Relaxed structures: Nb4Pd4Si3Ge

A uniaxial stress strained Nb4Pd4Si3Ge along [010]. Positive strain is tensile. Indices refer to the conventional cell of the ordered crystal (Pm). The atoms and the rest of the lattice relaxed, so that the only stress is the imposed one.

Nb4Pd4Si3Ge (Pm), -1.2% uniaxial strain along [010], relaxed in r2SCAN (VASP):
{"group": "Pm", "cell": {"a": 6.526, "b": 3.716, "c": 7.539, "beta": 90.03}, "sites": [["Ge", "1a", 0.7694, 0, 0.3652], ["Nb", "1a", 0.0294, 0, 0.8403], ["Nb", "1a", 0.5247, 0, 0.6624], ["Nb", "1b", 0.4691, 0.5, 0.3389], ["Nb", "1b", 0.9748, 0.5, 0.1578], ["Pd", "1a", 0.1522, 0, 0.4377], ["Pd", "1a", 0.6448, 0, 0.0553], ["Pd", "1b", 0.3513, 0.5, 0.9365], ["Pd", "1b", 0.8541, 0.5, 0.5718], ["Si", "1a", 0.2711, 0, 0.1327], ["Si", "1b", 0.2292, 0.5, 0.6326], ["Si", "1b", 0.7299, 0.5, 0.8689]]}

Nb4Pd4Si3Ge (Pm), -1.2% uniaxial strain along [010], relaxed in PBEsol (VASP):
{"group": "Pm", "cell": {"a": 6.459, "b": 3.714, "c": 7.488, "beta": 90.01}, "sites": [["Ge", "1a", 0.7679, 0, 0.3661], ["Nb", "1a", 0.0293, 0, 0.8383], ["Nb", "1a", 0.5255, 0, 0.6643], ["Nb", "1b", 0.4691, 0.5, 0.3368], ["Nb", "1b", 0.9743, 0.5, 0.1601], ["Pd", "1a", 0.1524, 0, 0.4382], ["Pd", "1a", 0.645, 0, 0.0553], ["Pd", "1b", 0.351, 0.5, 0.937], ["Pd", "1b", 0.8541, 0.5, 0.5705], ["Si", "1a", 0.2696, 0, 0.1319], ["Si", "1b", 0.2306, 0.5, 0.6319], ["Si", "1b", 0.731, 0.5, 0.8695]]}

Nb4Pd4Si3Ge (Pm), -2.4% uniaxial strain along [010], relaxed in r2SCAN (VASP):
{"group": "Pm", "cell": {"a": 6.56, "b": 3.671, "c": 7.577, "beta": 90.05}, "sites": [["Ge", "1a", 0.7707, 0, 0.364], ["Nb", "1a", 0.0292, 0, 0.8423], ["Nb", "1a", 0.5246, 0, 0.6602], ["Nb", "1b", 0.4691, 0.5, 0.3411], ["Nb", "1b", 0.9751, 0.5, 0.1555], ["Pd", "1a", 0.1516, 0, 0.4371], ["Pd", "1a", 0.6447, 0, 0.0559], ["Pd", "1b", 0.3515, 0.5, 0.9358], ["Pd", "1b", 0.8544, 0.5, 0.5727], ["Si", "1a", 0.2724, 0, 0.1339], ["Si", "1b", 0.228, 0.5, 0.6338], ["Si", "1b", 0.7287, 0.5, 0.8677]]}

Nb4Pd4Si3Ge (Pm), -2.4% uniaxial strain along [010], relaxed in PBEsol (VASP):
{"group": "Pm", "cell": {"a": 6.494, "b": 3.669, "c": 7.523, "beta": 90.03}, "sites": [["Ge", "1a", 0.7694, 0, 0.3648], ["Nb", "1a", 0.0291, 0, 0.8405], ["Nb", "1a", 0.5253, 0, 0.662], ["Nb", "1b", 0.4691, 0.5, 0.3391], ["Nb", "1b", 0.9747, 0.5, 0.1577], ["Pd", "1a", 0.1519, 0, 0.4376], ["Pd", "1a", 0.6449, 0, 0.056], ["Pd", "1b", 0.3512, 0.5, 0.9363], ["Pd", "1b", 0.8544, 0.5, 0.5714], ["Si", "1a", 0.271, 0, 0.1332], ["Si", "1b", 0.2293, 0.5, 0.6332], ["Si", "1b", 0.7296, 0.5, 0.8682]]}

Nb4Pd4Si3Ge (Pm), -3.6% uniaxial strain along [010], relaxed in r2SCAN (VASP):
{"group": "Pm", "cell": {"a": 6.595, "b": 3.626, "c": 7.618, "beta": 90.08}, "sites": [["Ge", "1a", 0.7721, 0, 0.3628], ["Nb", "1a", 0.029, 0, 0.8445], ["Nb", "1a", 0.5244, 0, 0.6579], ["Nb", "1b", 0.4692, 0.5, 0.3433], ["Nb", "1b", 0.9756, 0.5, 0.1532], ["Pd", "1a", 0.1511, 0, 0.4364], ["Pd", "1a", 0.6445, 0, 0.0568], ["Pd", "1b", 0.3516, 0.5, 0.9349], ["Pd", "1b", 0.8546, 0.5, 0.5737], ["Si", "1a", 0.2739, 0, 0.1351], ["Si", "1b", 0.2267, 0.5, 0.635], ["Si", "1b", 0.7272, 0.5, 0.8665]]}

Nb4Pd4Si3Ge (Pm), -3.6% uniaxial strain along [010], relaxed in PBEsol (VASP):
{"group": "Pm", "cell": {"a": 6.53, "b": 3.624, "c": 7.563, "beta": 90.05}, "sites": [["Ge", "1a", 0.7709, 0, 0.3636], ["Nb", "1a", 0.0289, 0, 0.8428], ["Nb", "1a", 0.5251, 0, 0.6596], ["Nb", "1b", 0.4692, 0.5, 0.3415], ["Nb", "1b", 0.9752, 0.5, 0.1552], ["Pd", "1a", 0.1514, 0, 0.4369], ["Pd", "1a", 0.6447, 0, 0.0568], ["Pd", "1b", 0.3514, 0.5, 0.9355], ["Pd", "1b", 0.8547, 0.5, 0.5725], ["Si", "1a", 0.2726, 0, 0.1344], ["Si", "1b", 0.2279, 0.5, 0.6344], ["Si", "1b", 0.7281, 0.5, 0.8669]]}

Nb4Pd4Si3Ge (Pm), -3.6% uniaxial strain along [010], other dimensions held, relaxed in r2SCAN (VASP):
{"group": "Pm", "cell": {"a": 6.492, "b": 3.626, "c": 7.504, "beta": 90.02}, "sites": [["Ge", "1a", 0.77, 0, 0.3639], ["Nb", "1a", 0.0293, 0, 0.8415], ["Nb", "1a", 0.5251, 0, 0.6609], ["Nb", "1b", 0.469, 0.5, 0.3402], ["Nb", "1b", 0.9748, 0.5, 0.1565], ["Pd", "1a", 0.1511, 0, 0.4373], ["Pd", "1a", 0.6446, 0, 0.0563], ["Pd", "1b", 0.3517, 0.5, 0.936], ["Pd", "1b", 0.8548, 0.5, 0.572], ["Si", "1a", 0.2718, 0, 0.1341], ["Si", "1b", 0.2287, 0.5, 0.634], ["Si", "1b", 0.7292, 0.5, 0.8674]]}

Nb4Pd4Si3Ge (Pm), -3.6% uniaxial strain along [010], other dimensions held, relaxed in PBEsol (VASP):
{"group": "Pm", "cell": {"a": 6.425, "b": 3.624, "c": 7.453, "beta": 90.01}, "sites": [["Ge", "1b", 0.7688, 0.5, 0.6354], ["Nb", "1a", 0.4689, 0, 0.6615], ["Nb", "1a", 0.9743, 0, 0.8417], ["Nb", "1b", 0.0293, 0.5, 0.1601], ["Nb", "1b", 0.5258, 0.5, 0.3375], ["Pd", "1a", 0.3515, 0, 0.0635], ["Pd", "1a", 0.8548, 0, 0.4291], ["Pd", "1b", 0.1513, 0.5, 0.5622], ["Pd", "1b", 0.6447, 0.5, 0.9438], ["Si", "1a", 0.23, 0, 0.3665], ["Si", "1a", 0.7301, 0, 0.1322], ["Si", "1b", 0.2704, 0.5, 0.8665]]}
